Crystal record: BaMgNa2V2O8 (P-3)

This crystal was derived from BaMgAg2V2O8 (P-3) by replacing Ag by Na.

How was it computed?
Our DFT code relaxed the cell in HSE06, with our DFT code's soft PAW datasets, plane waves to 420 eV, Gaussian smearing of 0.02 eV. A copy was also relaxed with r2SCAN (our DFT code) and the machine-learned potential PET-OMAD-S.

Computing times, on virtual CPUs of a shared AMD EPYC server
Method | k-points | One run
HSE06 (our DFT code) | 5×5×4 | 58 s on 2 CPUs
r2SCAN (our DFT code) | 5×5×4 | 29 s on 1 CPU
r2SCAN+D3(BJ)-ATM (our DFT code) | 5×5×4 | 21 s on 1 CPU
SCAN+rVV10 (VASP) | 5×5×4 | not given
PET-OMAD-S | n/a | under 1 s on 1 CPU
One run is the wall time to compute the 14-atom cell from scratch, at fixed geometry with those k-points, plus any analysis of its bands, orbitals and charges, which differs between methods.

Where are the atoms?
data_BaMgNa2V2O8
_symmetry_space_group_name_H-M 'P-3'
_symmetry_Int_Tables_number 147
_cell_length_a 5.524
_cell_length_b 5.524
_cell_length_c 7.085
_cell_angle_alpha 90
_cell_angle_beta 90
_cell_angle_gamma 120
loop_
_atom_site_label
_atom_site_fract_x
_atom_site_fract_y
_atom_site_fract_z
O1 0.6667 0.3333 0.003
O2 0.3391 0.231 0.3206
Mg1 0 0 0.5
V1 0.6667 0.3333 0.2383
Na1 0.3333 0.6667 0.3271
Ba1 0 0 0

Ba has 6 O at 2.81 Å; Na has 4 O at 2.34 to 2.42 Å; Mg has 6 O at 2.09 Å.

What is known of its stability?
At 0 K, HSE06 finds no imaginary vibration at the zone centre.

What does the calculation predict?
Band gap (eV): HSE06 gives 5.69, r2SCAN gives 4.34
Formation energy (eV/atom): HSE06 gives −2.641, r2SCAN gives −2.788
Volume per atom (Å³): HSE06 gives 13.37, r2SCAN gives 13.29, PET-OMAD-S gives 13.28
Bulk modulus (GPa): PET-OMAD-S gives 72

In HSE06 the gap is nearly direct.